Relaxed structures from a DFT study of Li on Si's site in SiO2 (P3221)

They can include metastable forms and reference structures, such as a clean host or a free molecule. Learned potentials proposed many of the starting structures, and made any amorphous part.

A periodic cell (LiO108Si53, charge -1), relaxed in r2SCAN:
162
Lattice="7.3794 -4.2605 -10.8317 0 8.521 -10.8317 7.3794 4.2605 10.8317" pbc="T T T"
Li 9.017 4.259 -18.048
O 5.642 3.557 -16.933
O 7.499 2.406 -15.535
O 7.712 6.076 -15.13
Si 8.742 2.107 -14.582
Si 6.259 6.265 -14.488
Si 11.125 6.403 -14.469
O 5.718 4.86 -13.892
O 8.552 0.674 -13.813
O 10.666 5.003 -13.8
O 8.812 3.206 -13.402
O 6.275 7.334 -13.265
O 11.265 7.492 -13.278
Si 4.852 4.209 -12.698
Si 9.713 4.33 -12.69
Si 7.631 0.001 -12.643
O 6.651 1.102 -11.977
O 3.894 5.297 -12
O 8.742 5.439 -12.034
O 5.854 3.598 -11.589
O 8.551 -0.675 -11.467
O 10.6 3.662 -11.506
O 3.286 7.782 -11.477
O 8.162 7.941 -11.492
O 13.092 7.921 -11.391
Si 6.332 2.24 -10.871
Si 8.701 6.556 -10.868
Si 11.111 2.287 -10.834
Si 3.746 6.384 -10.808
O 10.176 6.757 -10.251
O 7.688 2.568 -10.069
O 5.198 6.652 -10.144
O 7.483 -2.4 -9.755
O 5.192 1.746 -9.835
O 2.713 5.835 -9.713
O 12.607 5.993 -9.659
O 7.726 6.07 -9.679
O 10.14 1.8 -9.637
Si 3.777 1.997 -9.098
Si 11.144 6.263 -9.052
Si 1.27 6.063 -8.96
Si 6.267 6.224 -9.02
Si 6.137 -2.147 -8.939
Si 8.699 2.013 -8.947
O 5.877 4.796 -8.376
O 10.598 4.895 -8.388
O 8.129 9.12 -8.4
O 8.183 0.619 -8.331
O 13.027 9.221 -8.338
O 3.885 3.151 -7.961
O 3.626 8.656 -7.959
O 11.163 7.409 -7.916
O 6.261 -1.048 -7.765
O 8.79 3.099 -7.76
O 6.299 7.343 -7.846
O 1.3 6.863 -7.626
Si 4.788 4.307 -7.286
Si 9.725 4.271 -7.179
Si 7.209 8.519 -7.22
Si 12.104 8.519 -7.222
Si 7.198 0.107 -7.138
O 3.914 5.599 -6.854
O 8.692 -2.596 -6.83
O 6.227 1.333 -6.683
O 13.64 5.307 -6.676
O 6.3 9.693 -6.591
O 11.271 1.112 -6.49
O 8.775 5.404 -6.537
O 3.612 8.383 -6.482
O 11.163 9.632 -6.53
O 3.214 -0.635 -6.06
O 0.806 3.639 -6.127
O 5.537 3.737 -5.969
O 10.697 3.652 -6.044
O 8.136 7.917 -6.047
O 8.021 -0.303 -5.813
Si 3.811 6.808 -5.801
Si 8.655 -1.799 -5.494
Si 1.319 2.244 -5.508
Si 13.523 6.407 -5.503
Si 3.763 -2.001 -5.395
Si 6.149 2.341 -5.422
Si 11.158 2.264 -5.351
Si 8.623 6.53 -5.39
O 5.175 6.867 -4.907
O 5.227 -1.73 -4.79
O 2.76 2.453 -4.818
O 7.608 2.589 -4.779
O 10.095 -1.573 -4.737
O 2.674 6.498 -4.691
O 10.043 6.804 -4.694
O 12.57 2.518 -4.611
O 12.462 5.861 -4.408
O 5.198 1.744 -4.252
O 10.063 1.799 -4.255
O 7.564 6.02 -4.283
O 5.199 10.397 -4.297
O 10.177 10.285 -4.194
Si 6.095 6.319 -3.683
Si 3.731 1.969 -3.619
Si 8.596 2.025 -3.629
Si 13.712 2.016 -3.58
Si 11.1 6.2 -3.636
Si 8.702 10.486 -3.578
O 8.044 0.667 -2.968
O 10.538 4.84 -2.983
O 5.561 4.953 -2.989
O 8.162 9.1 -2.957
O 3.22 0.598 -2.942
O 13.236 0.656 -2.867
O 3.766 3.119 -2.483
O 14.035 3.15 -2.474
O 11.319 7.281 -2.46
O 6.18 7.444 -2.52
O 8.662 3.113 -2.432
O 8.741 11.603 -2.412
Si 2.332 -0.068 -1.757
Si 7.161 -0.002 -1.797
Si 12.231 0.055 -1.754
Si 4.685 4.26 -1.811
Si 9.597 4.261 -1.808
Si 7.16 8.523 -1.822
O 11.331 1.253 -1.163
O 8.659 5.411 -1.189
O 6.272 9.708 -1.187
O 6.179 1.074 -1.096
O 3.765 5.402 -1.143
O 1.431 1.056 -1.047
O 5.554 3.564 -0.63
O 10.524 3.68 -0.621
O 8.042 7.855 -0.649
Si 11.093 2.318 0.023
Si 8.596 6.497 0.01
Si 6.257 10.778 0.035
Si 1.357 2.153 0.135
Si 6.086 2.199 0.067
O 10.066 6.718 0.633
O 5.2 6.771 0.63
O 7.554 2.498 0.671
O 7.712 10.968 0.671
O 12.443 2.662 0.811
O 10.029 1.697 1.064
O 2.661 2.02 1.085
O 7.61 5.932 1.162
O 5.162 1.65 1.286
Si 8.617 1.984 1.771
Si 6.151 6.18 1.804
Si 3.803 1.711 2.189
O 8.014 8.829 2.192
O 5.544 4.782 2.351
O 10.698 4.87 2.428
O 8.782 3.11 2.916
O 6.223 7.191 3.063
O 3.914 2.924 3.238
Si 7.196 8.416 3.519
Si 9.725 4.248 3.559
Si 4.792 4.214 3.668
O 8.786 5.418 4.137
O 5.879 3.723 4.758
Si 6.267 2.297 5.408
O 7.727 2.453 6.065
O 7.684 5.952 6.444

A periodic cell (LiO108Si53, charge +1), relaxed in r2SCAN:
162
Lattice="7.3794 -4.2605 -10.8317 0 8.521 -10.8317 7.3794 4.2605 10.8317" pbc="T T T"
O 6.072 4.928 -19.046
Li 7.934 4.305 -18.293
O 9.385 5.317 -17.33
O 5.871 3.598 -17.021
O 7.772 5.985 -15.294
O 7.031 2.452 -15.1
Si 8.462 2.071 -14.497
Si 6.338 6.243 -14.547
Si 11.226 6.314 -14.325
O 8.321 0.577 -13.913
O 5.816 4.852 -13.928
O 10.59 4.942 -13.782
O 8.825 3.097 -13.32
O 6.398 7.299 -13.331
O 11.379 7.328 -13.088
Si 4.871 4.277 -12.751
Si 7.328 0.062 -12.75
Si 9.686 4.265 -12.627
O 6.416 1.257 -12.164
O 3.925 5.45 -12.163
O 8.685 5.328 -11.94
O 8.254 -0.482 -11.56
O 5.739 3.705 -11.516
O 10.658 3.657 -11.49
O 3.16 7.846 -11.426
O 8.11 7.816 -11.375
O 13.215 7.978 -11.305
Si 8.567 -1.918 -10.938
Si 6.251 2.293 -10.929
Si 3.797 6.459 -10.912
Si 11.086 2.281 -10.768
Si 8.627 6.428 -10.748
O 7.663 2.58 -10.202
O 5.219 6.739 -10.213
O 7.291 -2.41 -10.102
O 10.11 6.606 -10.141
O 5.196 1.673 -9.864
O 2.814 5.803 -9.791
O 12.637 5.961 -9.665
O 7.627 5.967 -9.559
O 10.139 1.979 -9.502
Si 3.758 1.882 -9.154
Si 6.116 -2.195 -9.054
Si 8.639 2.219 -8.969
Si 1.473 6.045 -8.973
Si 6.14 6.225 -8.983
Si 11.193 6.254 -9.007
O 5.537 4.867 -8.371
O 8.013 9.029 -8.375
O 8.117 0.876 -8.274
O 10.763 4.977 -8.133
O 6.384 -1.037 -7.989
O 11.328 7.551 -8.044
O 3.918 2.874 -7.893
O 8.673 3.395 -7.871
O 6.13 7.329 -7.792
O 1.762 7.001 -7.594
Si 12.276 8.565 -7.26
Si 7.292 0.026 -7.208
Si 4.796 4.031 -7.212
O 3.166 7.254 -7.166
Si 7.046 8.518 -7.192
Si 9.686 4.374 -7.086
O 6.144 9.737 -6.623
O 11.335 9.674 -6.599
O 11.208 1.203 -6.51
O 13.813 5.362 -6.54
O 8.803 5.561 -6.467
O 8.389 -0.709 -6.279
O 6.314 0.892 -6.282
O 3.785 4.896 -6.308
O 3.3 -0.626 -6.169
O 5.912 3.457 -6.211
O 0.806 3.509 -6.082
O 7.932 7.981 -5.96
O 10.478 3.615 -5.902
Si 3.469 6.357 -5.738
Si 3.836 -1.963 -5.456
Si 1.315 2.105 -5.482
Si 8.922 -1.945 -5.443
Si 13.361 6.435 -5.432
Si 6.308 2.188 -5.319
Si 11.114 2.267 -5.3
Si 8.354 6.572 -5.307
O 2.799 2.268 -4.888
O 2.138 6.358 -4.866
O 5.304 -1.725 -4.831
O 11.951 6.025 -4.808
O 4.681 6.878 -4.785
O 7.777 2.433 -4.716
O 12.6 2.504 -4.706
O 10.223 -1.561 -4.596
O 7.111 5.947 -4.49
O 9.549 6.864 -4.285
O 10.201 10.324 -4.3
O 5.267 10.302 -4.202
O 10.186 1.683 -4.105
O 5.281 1.936 -4.103
Si 5.799 6.394 -3.67
Si 8.732 10.538 -3.659
Si 3.747 1.992 -3.618
Si 13.653 1.973 -3.598
Si 10.889 6.283 -3.63
Si 8.716 1.957 -3.492
O 8.217 9.177 -2.972
O 3.379 0.584 -2.919
O 13.168 0.613 -2.882
O 10.622 4.861 -2.927
O 8.112 0.646 -2.79
O 5.341 5.086 -2.835
O 3.552 3.191 -2.55
O 6.141 7.597 -2.628
O 13.78 3.133 -2.476
O 11.368 7.348 -2.533
O 8.772 11.695 -2.523
O 8.755 3.098 -2.361
Si 7.205 8.569 -1.872
Si 2.349 0.002 -1.819
Si 4.471 4.248 -1.751
Si 9.693 4.253 -1.762
Si 7.17 -0.063 -1.685
Si 12.278 0.012 -1.679
O 1.477 1.216 -1.215
O 11.298 1.152 -1.117
O 8.712 5.362 -1.143
O 6.469 9.79 -1.109
O 6.11 0.927 -0.958
O 3.554 5.321 -0.979
O 8.053 7.819 -0.721
O 5.311 3.41 -0.645
O 10.66 3.659 -0.618
Si 10.904 2.204 0.029
Si 8.634 6.501 -0.008
Si 5.778 2.072 0.146
Si 6.336 10.82 0.125
O 5.226 6.686 0.588
O 10.105 6.776 0.601
O 9.586 1.678 0.764
O 2.437 2.623 0.861
O 7.104 2.478 0.96
O 7.729 11.075 0.966
O 12.083 2.331 1.104
O 7.666 6.005 1.189
O 4.672 1.536 1.257
Si 8.374 1.925 1.78
Si 6.193 6.229 1.802
Si 3.369 2.113 2.054
O 10.552 4.758 2.268
O 8.211 8.946 2.415
O 5.649 4.865 2.467
O 2.099 1.28 2.868
O 8.764 2.973 2.938
O 6.229 7.354 2.968
O 3.806 3.155 3.168
Si 9.683 4.167 3.5
Si 7.253 8.414 3.615
Si 4.777 4.323 3.709
O 8.715 5.282 4.152
O 5.729 3.721 4.863
Si 6.224 2.29 5.425
O 7.723 2.455 5.987
O 7.693 5.918 6.536

A periodic cell (LiO108Si53, charge +3), relaxed in r2SCAN:
162
Lattice="7.3794 -4.2605 -10.8317 0 8.521 -10.8317 7.3794 4.2605 10.8317" pbc="T T T"
O 5.71 3.607 -16.915
Si 6.267 2.204 -16.348
O 7.709 2.447 -15.67
O 7.713 6.405 -14.921
Si 8.638 1.983 -14.436
Si 6.18 6.301 -14.388
Si 11.141 6.37 -14.303
O 5.904 4.815 -13.858
O 8.105 0.61 -13.796
O 10.493 4.976 -13.841
O 8.684 3.138 -13.308
O 6.144 7.425 -13.196
O 11.368 7.307 -13.009
Si 4.887 4.222 -12.741
Si 9.616 4.282 -12.665
Si 7.159 0.001 -12.636
O 3.983 5.476 -12.263
O 6.22 1.155 -12.009
O 8.681 5.404 -11.977
O 8.22 7.938 -11.581
O 8.092 -0.606 -11.466
O 5.691 3.664 -11.461
O 10.603 3.669 -11.541
O 3.104 7.805 -11.431
O 13.289 7.97 -11.418
Si 3.756 6.413 -10.969
Si 11.121 2.296 -10.874
Si 8.635 -1.979 -10.833
Si 6.205 2.265 -10.835
Si 8.672 6.551 -10.848
O 7.673 2.489 -10.218
O 10.111 6.792 -10.19
O 5.095 6.737 -10.138
O 2.762 5.537 -10.007
O 10.134 1.77 -9.71
O 12.566 6.04 -9.713
O 7.623 6.152 -9.689
O 7.701 -2.462 -9.609
O 5.21 1.796 -9.648
Si 8.678 1.996 -9.059
Si 3.78 2.016 -8.958
Si 6.173 6.284 -9.026
Si 11.118 6.275 -9.038
Si 6.262 -2.21 -8.929
O 3.43 9.01 -8.577
O 8.16 0.617 -8.393
O 10.608 4.874 -8.427
O 8.184 9.161 -8.397
O 13.072 9.171 -8.372
O 5.721 4.915 -8.321
O 8.735 3.106 -7.886
O 11.2 7.383 -7.872
O 6.232 7.46 -7.873
O 3.826 3.163 -7.821
O 6.421 -1.187 -7.674
O 2.208 9.02 -7.588
Si 9.682 4.246 -7.263
Si 7.245 0.1 -7.173
Si 4.759 4.305 -7.174
Li 4.714 8.536 -7.201
Si 7.301 8.524 -7.226
Si 12.143 8.517 -7.221
O 2.241 7.884 -6.997
O 13.795 5.434 -6.767
O 11.202 1.085 -6.618
O 6.247 1.242 -6.616
O 8.744 5.388 -6.611
O 6.241 9.592 -6.569
O 11.205 9.648 -6.557
O 3.864 5.495 -6.534
O 10.626 3.619 -6.107
O 8.191 7.886 -6.063
O 3.228 -0.623 -6.021
O 0.786 3.641 -6.049
O 5.653 3.709 -5.971
O 8.229 -0.244 -5.911
O 3.375 8.003 -5.91
Si 11.164 2.238 -5.485
Si 3.743 -2.016 -5.401
Si 1.305 2.263 -5.382
Si 6.159 2.299 -5.395
Si 8.724 6.49 -5.437
Si 3.793 6.494 -5.275
O 12.598 2.462 -4.803
O 10.185 6.719 -4.815
O 7.63 10.895 -4.75
O 5.191 -1.772 -4.73
O 2.761 2.489 -4.73
O 7.621 2.537 -4.723
O 5.235 6.836 -4.626
Si 8.615 -0.87 -4.512
O 10.146 -1.275 -4.431
O 12.636 5.871 -4.391
O 10.122 1.743 -4.324
O 7.715 6.003 -4.269
O 5.098 10.312 -4.31
O 5.204 1.719 -4.232
O 2.757 5.993 -4.175
O 10.116 10.254 -4.244
Si 8.705 2.053 -3.667
Si 11.216 6.182 -3.693
Si 3.749 1.968 -3.565
Si 13.589 1.996 -3.611
Si 6.295 6.212 -3.555
Si 8.676 10.498 -3.589
O 8.204 0.4 -3.253
O 13.071 0.599 -2.983
O 5.717 4.824 -3.003
O 10.621 4.831 -3.016
O 3.236 0.591 -2.901
O 8.222 9.113 -2.854
O 11.355 7.319 -2.548
O 8.679 11.652 -2.468
O 8.804 3.027 -2.392
O 3.85 3.086 -2.4
O 13.602 3.111 -2.441
O 6.493 7.211 -2.273
Si 2.241 -0.014 -1.779
Si 7.205 -0.018 -1.844
Si 4.766 4.267 -1.812
Si 9.724 4.262 -1.808
Si 7.201 8.544 -1.767
Si 12.27 0.042 -1.701
O 6.501 1.32 -1.348
O 3.85 5.438 -1.205
O 8.805 5.498 -1.223
O 6.139 9.62 -1.245
O 1.318 1.139 -1.141
O 11.358 1.204 -1.062
O 5.744 3.72 -0.639
O 10.623 3.693 -0.6
O 8.197 8.119 -0.357
Si 6.308 2.33 -0.074
Si 6.178 10.744 -0.054
Si 11.218 2.345 0.081
Si 8.696 6.466 0.056
O 7.71 10.634 0.48
O 2.746 2.538 0.586
O 7.726 2.533 0.644
O 5.194 6.815 0.628
O 10.109 6.777 0.722
O 12.637 2.659 0.779
Si 8.611 9.388 0.903
O 5.242 1.718 0.995
O 7.606 5.975 1.102
O 10.189 1.81 1.207
Si 3.802 2.024 1.66
Si 8.723 2.038 1.819
Si 6.149 6.217 1.782
O 5.631 4.804 2.345
O 8.222 8.758 2.299
O 10.626 4.893 2.492
O 3.875 2.997 2.942
O 8.736 3.134 3
O 6.249 7.261 3.014
Si 4.758 4.207 3.564
Si 7.244 8.41 3.565
Si 9.682 4.27 3.651
O 8.742 5.414 4.276
O 5.736 3.616 4.708
Si 6.182 2.247 5.416
O 7.679 6.03 6.61

A periodic cell (LiO108Si53, atomic moments summing to 0.8 μB), relaxed in r2SCAN:
162
Lattice="7.3794 -4.2605 -10.8317 0 8.521 -10.8317 7.3794 4.2605 10.8317" pbc="T T T"
Li 8.773 4.615 -18.952
O 8.894 5.3 -17.297
O 5.702 3.642 -16.938
O 7.153 2.429 -15.176
O 7.742 6.061 -15.082
Si 6.266 6.253 -14.473
Si 8.488 1.989 -14.414
Si 11.236 6.224 -14.375
O 5.745 4.853 -13.865
O 10.664 4.848 -13.757
O 8.292 0.538 -13.726
O 8.808 3.072 -13.271
O 6.278 7.341 -13.272
O 11.395 7.263 -13.145
Si 7.224 -0.03 -12.652
Si 4.809 4.223 -12.711
Si 9.701 4.237 -12.617
O 6.314 1.188 -12.115
O 3.842 5.367 -12.104
O 8.729 5.365 -11.994
O 5.71 3.651 -11.493
O 3.178 7.819 -11.471
O 7.992 -0.667 -11.39
O 10.606 3.636 -11.418
O 8.123 7.846 -11.418
O 13.27 7.928 -11.372
Si 6.229 2.246 -10.894
Si 3.779 6.441 -10.899
Si 11.104 2.255 -10.754
Si 8.653 6.455 -10.801
O 5.233 6.709 -10.266
O 7.664 2.486 -10.2
O 10.119 6.673 -10.166
O 5.204 1.667 -9.786
O 2.822 5.831 -9.738
O 7.781 -2.603 -9.627
O 10.115 1.791 -9.571
O 7.652 5.946 -9.633
O 12.61 6.022 -9.623
Si 3.755 1.903 -9.123
Si 6.292 -2.322 -9.029
Si 8.633 2.028 -8.987
Si 6.176 6.239 -9.04
Si 11.137 6.225 -8.996
Si 1.473 6.034 -8.918
O 3.108 9.22 -8.663
O 8.046 9.166 -8.547
O 5.578 4.91 -8.365
O 13.131 9.059 -8.433
O 8.076 0.665 -8.343
O 10.661 4.852 -8.298
O 3.886 2.967 -7.92
O 8.69 3.173 -7.85
O 6.235 7.389 -7.909
O 11.177 7.39 -7.873
O 6.402 -1.272 -7.819
O 1.71 6.977 -7.535
Si 12.146 8.52 -7.262
Si 7.167 8.57 -7.332
Si 7.295 -0.099 -7.159
Si 4.85 4.052 -7.217
Si 9.67 4.256 -7.164
O 3.094 7.189 -7.063
O 6.249 9.706 -6.652
O 11.19 1.143 -6.616
O 13.809 5.439 -6.622
O 11.251 9.703 -6.642
O 8.777 5.437 -6.536
O 6.265 0.86 -6.385
O 5.984 3.41 -6.284
O 3.913 4.89 -6.224
O 8.171 7.984 -6.21
O 3.253 -0.608 -6.102
O 8.361 -0.64 -6.085
O 0.767 3.587 -5.988
O 10.551 3.585 -5.986
Si 3.482 6.33 -5.676
Si 3.803 -1.979 -5.454
Si 8.458 6.589 -5.458
Si 8.822 -2.033 -5.395
Si 6.325 2.125 -5.392
Si 1.328 2.187 -5.419
Si 11.159 2.209 -5.406
Si 13.398 6.468 -5.444
O 4.714 7.026 -4.874
O 5.26 -1.758 -4.806
O 7.795 2.344 -4.772
O 2.799 2.391 -4.806
O 12.65 2.423 -4.825
O 10.23 -1.716 -4.657
O 12.101 5.897 -4.69
O 2.27 6.141 -4.67
O 7.168 6.148 -4.603
O 9.681 6.831 -4.455
O 10.174 10.298 -4.293
O 10.248 1.656 -4.187
O 5.288 1.886 -4.181
O 5.298 10.233 -4.232
Si 5.831 6.508 -3.794
Si 8.706 10.547 -3.672
Si 8.768 1.849 -3.583
Si 13.638 1.942 -3.633
Si 3.794 2.008 -3.597
Si 10.925 6.217 -3.646
O 5.347 5.136 -3.092
O 8.234 0.469 -2.951
O 10.532 4.817 -2.958
O 8.175 9.186 -2.996
O 3.347 0.609 -2.928
O 13.144 0.587 -2.92
O 6.125 7.608 -2.633
O 13.677 3.121 -2.527
O 3.748 3.158 -2.464
O 11.324 7.286 -2.511
O 8.756 11.697 -2.533
O 8.784 2.952 -2.401
Si 4.674 4.334 -1.862
Si 7.213 8.543 -1.874
Si 7.238 -0.06 -1.79
Si 2.336 -0.001 -1.826
Si 9.677 4.136 -1.777
Si 12.281 -0.058 -1.717
O 6.342 1.148 -1.206
O 1.43 1.168 -1.176
O 11.294 1.048 -1.085
O 8.698 5.212 -1.098
O 3.745 5.361 -1.045
O 6.497 9.706 -1.013
O 5.799 3.703 -0.882
O 8.114 7.719 -0.823
O 10.705 3.577 -0.665
Si 6.266 2.351 -0.126
Si 11.203 2.213 0.027
Si 1.334 2.273 -0.001
Si 8.645 6.425 -0.038
Si 6.344 10.802 0.162
O 7.729 2.596 0.533
O 2.785 2.707 0.544
O 10.116 6.709 0.574
O 12.667 2.475 0.665
O 5.203 6.751 0.679
O 5.234 1.94 1.043
O 7.732 11.053 1.004
O 10.156 1.76 1.171
O 7.666 6.033 1.183
Si 8.662 2.024 1.73
Si 3.758 2.086 1.704
Si 6.21 6.241 1.835
O 10.586 4.781 2.337
O 8.242 8.9 2.43
O 5.715 4.841 2.455
O 3.827 3.112 2.952
O 8.719 3.079 2.953
O 6.259 7.336 3.028
Si 4.751 4.243 3.611
Si 9.678 4.227 3.558
Si 7.255 8.441 3.642
O 8.758 5.393 4.188
O 5.657 3.651 4.813
Si 6.225 2.257 5.39
O 7.714 2.491 5.971
O 7.723 5.922 6.582

A periodic cell (LiO108Si53, charge +2, atomic moments summing to 0.9 μB), relaxed in r2SCAN:
162
Lattice="7.3794 -4.2605 -10.8317 0 8.521 -10.8317 7.3794 4.2605 10.8317" pbc="T T T"
O 8.86 4.532 -18.587
O 5.726 3.606 -16.912
Si 6.272 2.198 -16.34
O 7.689 2.437 -15.628
O 7.713 6.411 -14.91
Si 8.678 1.98 -14.434
Si 6.182 6.314 -14.378
Si 11.139 6.371 -14.289
O 8.119 0.611 -13.791
O 5.908 4.831 -13.842
O 10.493 4.992 -13.796
O 8.695 3.129 -13.291
O 6.134 7.45 -13.2
O 11.339 7.332 -13.002
Si 4.884 4.217 -12.743
Si 7.177 0.002 -12.636
Si 9.615 4.274 -12.642
O 3.956 5.447 -12.263
O 6.226 1.14 -11.992
O 8.666 5.38 -11.94
O 8.213 7.919 -11.581
O 8.118 -0.607 -11.479
O 5.692 3.653 -11.469
O 10.603 3.662 -11.516
O 3.106 7.786 -11.47
O 13.291 7.95 -11.427
Si 3.756 6.41 -10.978
Si 11.134 2.283 -10.872
Si 8.672 -1.976 -10.837
Si 6.211 2.262 -10.831
Si 8.662 6.542 -10.828
O 7.683 2.482 -10.222
O 5.124 6.702 -10.193
O 10.11 6.792 -10.184
O 2.767 5.544 -10.001
O 10.142 1.748 -9.714
O 12.568 6.035 -9.714
O 7.626 6.16 -9.656
O 7.681 -2.437 -9.647
O 5.22 1.811 -9.633
Si 8.69 1.986 -9.063
Si 6.154 6.286 -9.024
Si 11.122 6.275 -9.037
Si 6.266 -2.199 -8.929
Si 3.791 2.038 -8.941
O 3.408 8.981 -8.617
O 8.161 0.617 -8.39
O 10.62 4.877 -8.419
O 8.13 9.183 -8.367
O 13.099 9.172 -8.364
O 5.708 4.913 -8.323
O 8.752 3.103 -7.897
O 11.222 7.385 -7.876
O 6.178 7.462 -7.888
O 3.823 3.18 -7.803
O 6.435 -1.19 -7.663
Si 9.693 4.241 -7.263
Si 7.253 0.102 -7.166
Li 4.463 8.535 -7.198
Si 7.22 8.521 -7.22
Si 12.162 8.519 -7.219
Si 4.744 4.343 -7.149
O 1.51 7.872 -6.989
O 13.817 5.445 -6.772
O 11.204 1.074 -6.632
O 6.249 1.244 -6.619
O 8.753 5.375 -6.61
O 11.221 9.649 -6.56
O 3.862 5.517 -6.509
O 6.18 9.579 -6.547
O 10.638 3.606 -6.112
O 8.137 7.861 -6.077
O 3.243 -0.623 -6.023
O 0.784 3.638 -6.047
O 5.66 3.713 -5.973
O 8.23 -0.238 -5.9
O 3.359 8.038 -5.846
Si 11.172 2.219 -5.497
Si 3.746 -2.019 -5.401
Si 1.313 2.27 -5.372
Si 6.158 2.305 -5.4
Si 8.706 6.487 -5.444
Si 3.778 6.609 -5.29
O 12.602 2.447 -4.806
O 10.172 6.735 -4.826
O 7.631 10.881 -4.782
O 5.193 -1.777 -4.727
O 2.765 2.509 -4.721
O 7.622 2.531 -4.726
O 5.265 6.786 -4.616
Si 8.623 -0.872 -4.505
O 10.15 -1.283 -4.432
O 12.608 5.851 -4.423
O 10.124 1.735 -4.333
O 7.746 5.971 -4.253
O 10.115 10.251 -4.25
O 5.204 1.713 -4.241
O 2.783 5.986 -4.166
O 5.126 10.342 -4.246
Si 8.709 2.051 -3.671
Si 11.201 6.182 -3.71
Si 3.757 1.976 -3.563
Si 13.592 1.998 -3.607
Si 6.309 6.182 -3.561
Si 8.666 10.5 -3.608
O 8.213 0.402 -3.246
O 13.073 0.608 -2.967
O 5.763 4.787 -2.989
O 10.615 4.837 -3.014
O 3.229 0.596 -2.919
O 8.217 9.123 -2.856
O 11.364 7.317 -2.568
O 8.666 11.665 -2.498
O 8.808 3.027 -2.399
O 3.873 3.077 -2.387
O 13.606 3.123 -2.448
O 6.525 7.183 -2.27
Si 2.236 -0.013 -1.796
Si 7.207 -0.009 -1.836
Si 4.792 4.263 -1.807
Si 9.721 4.26 -1.804
Si 7.208 8.529 -1.772
Si 12.266 0.043 -1.693
O 6.527 1.34 -1.341
O 3.873 5.444 -1.216
O 8.809 5.494 -1.21
O 6.137 9.593 -1.238
O 1.318 1.136 -1.149
O 11.367 1.203 -1.035
O 5.774 3.742 -0.633
O 10.612 3.683 -0.594
O 8.212 8.116 -0.36
Si 6.315 2.348 -0.056
Si 6.181 10.727 -0.059
Si 11.199 2.339 0.105
Si 8.707 6.466 0.065
O 7.711 10.628 0.478
O 2.773 2.533 0.572
O 7.75 2.555 0.639
O 5.201 6.81 0.638
O 10.121 6.783 0.729
O 12.604 2.675 0.82
Si 8.62 9.387 0.9
O 5.268 1.753 1.001
O 7.618 5.986 1.117
O 10.171 1.785 1.222
Si 3.785 1.915 1.679
Si 8.704 2.035 1.835
Si 6.155 6.212 1.793
O 8.228 8.751 2.294
O 5.652 4.803 2.361
O 10.637 4.909 2.503
O 3.866 2.99 2.912
O 8.748 3.146 3.003
O 6.25 7.269 3.017
Si 4.745 4.173 3.544
Si 7.252 8.412 3.563
Si 9.693 4.276 3.656
O 8.755 5.414 4.295
O 5.716 3.608 4.715
Si 6.159 2.236 5.42
O 7.685 6.036 6.619

A periodic cell (LiO48Si23, charge -1), relaxed in r2SCAN:
72
Lattice="-4.9196 -8.521 0 -9.8392 0 0 0 0 -10.8317" pbc="T T T"
Si -13.323 -6.093 -10.822
Si -10.847 -1.921 -10.679
O -6.986 -6.08 -10.268
O -11.853 -5.73 -10.273
O -4.693 -1.899 -10.211
O -9.537 -1.618 -9.786
O -9.476 -6.742 -9.675
O -7.175 -2.684 -9.738
O -2.174 -2.464 -9.71
O -4.503 -6.435 -9.601
Si -11.024 -6.616 -9.13
Si -3.619 -2.226 -9.061
Si -6.005 -6.342 -9.03
O -11.733 -7.979 -8.921
Si -8.48 -2.457 -8.793
O -9.213 -3.906 -8.563
O -6.454 -7.724 -8.317
O -3.997 -3.568 -8.251
O -3.548 -0.959 -8.06
O -6.096 -5.144 -7.935
O -10.945 -5.662 -7.781
Li -7.809 -0.074 -7.648
O -8.11 -1.824 -7.398
Si -7.5 -8.438 -7.31
Si -10.047 -4.422 -7.28
Si -4.986 -4.24 -7.169
O -10.962 -3.233 -6.659
O -8.443 -7.369 -6.563
O -5.716 -3.022 -6.383
O -4.093 -5.341 -6.32
O -1.675 -0.68 -6.223
O -9.052 -4.88 -6.071
O -12.967 -8.059 -5.87
O -6.625 -0.036 -5.917
Si -1.367 -2.104 -5.539
Si -6.31 -1.727 -5.55
Si -8.507 -6.239 -5.414
Si -13.294 -6.458 -5.328
O -7.021 -6.033 -4.804
O -11.942 -5.894 -4.684
O -2.637 -2.57 -4.668
O -4.978 -1.384 -4.626
O -7.42 -2.275 -4.549
O -9.994 -1.845 -4.534
O -4.582 -6.82 -4.237
O -9.474 -6.691 -4.194
Si -3.882 -2.171 -3.732
Si -6.059 -6.587 -3.627
Si -8.715 -2.141 -3.63
Si -10.921 -6.423 -3.534
O -4.436 -3.579 -3.161
O -6.611 -7.973 -3.028
O -11.491 -7.771 -2.87
O -8.905 -3.567 -2.901
O -3.433 -1.271 -2.459
O -8.547 -0.963 -2.535
O -5.996 -5.521 -2.426
O -10.852 -5.256 -2.422
Si -5.128 -4.278 -1.875
Si -12.461 -8.471 -1.774
Si -2.545 -0.087 -1.806
Si -9.832 -4.203 -1.744
O -8.428 -7.49 -1.152
O -6.1 -3.221 -1.174
O -13.328 -7.339 -1.03
O -10.622 -3.026 -1.002
O -4.033 -4.8 -0.811
O -8.89 -4.95 -0.701
O -6.631 -0.747 -0.727
O -1.542 -0.605 -0.643
Si -8.469 -6.331 -0.012
Si -6.17 -2.104 -0.002
